Relaxed structures: BaAl2HfO6

In BaAl2HfO6, every Hf atom was replaced by Ti, Zr or Sn. Each began in the structure of BaAl2HfO6, and the atoms and the lattice relaxed within its symmetry.

BaAl2HfO6 (R32), unstable to distortion according to a learned potential, relaxed in PBEsol (VASP):
{"group": "R32", "cell": {"a": 5.34, "c": 13.105}, "sites": [["Al", "6c", 0, 0, 0.2542], ["Ba", "3a", 0, 0, 0], ["Hf", "3b", 0, 0, 0.5], ["O", "9d", 0, 0.4671, 0], ["O", "9e", 0, 0.6169, 0.5]]}

BaAl2TiO6 (R32), unstable to distortion according to a learned potential, relaxed in PBEsol (VASP):
{"group": "R32", "cell": {"a": 5.291, "c": 13.315}, "sites": [["Al", "6c", 0, 0, 0.258], ["Ba", "3a", 0, 0, 0], ["O", "9d", 0, 0.4669, 0], ["O", "9e", 0, 0.6405, 0.5], ["Ti", "3b", 0, 0, 0.5]]}

BaAl2ZrO6 (R32), unstable to distortion according to a learned potential, relaxed in PBEsol (VASP):
{"group": "R32", "cell": {"a": 5.349, "c": 13.119}, "sites": [["Al", "6c", 0, 0, 0.2544], ["Ba", "3a", 0, 0, 0], ["O", "9d", 0, 0.4676, 0], ["O", "9e", 0, 0.613, 0.5], ["Zr", "3b", 0, 0, 0.5]]}

BaAl2SnO6 (R32), unstable to distortion according to a learned potential, relaxed in PBEsol (VASP):
{"group": "R32", "cell": {"a": 5.353, "c": 13.383}, "sites": [["Al", "6c", 0, 0, 0.2579], ["Ba", "3a", 0, 0, 0], ["O", "9d", 0, 0.4689, 0], ["O", "9e", 0, 0.6151, 0.5], ["Sn", "3b", 0, 0, 0.5]]}
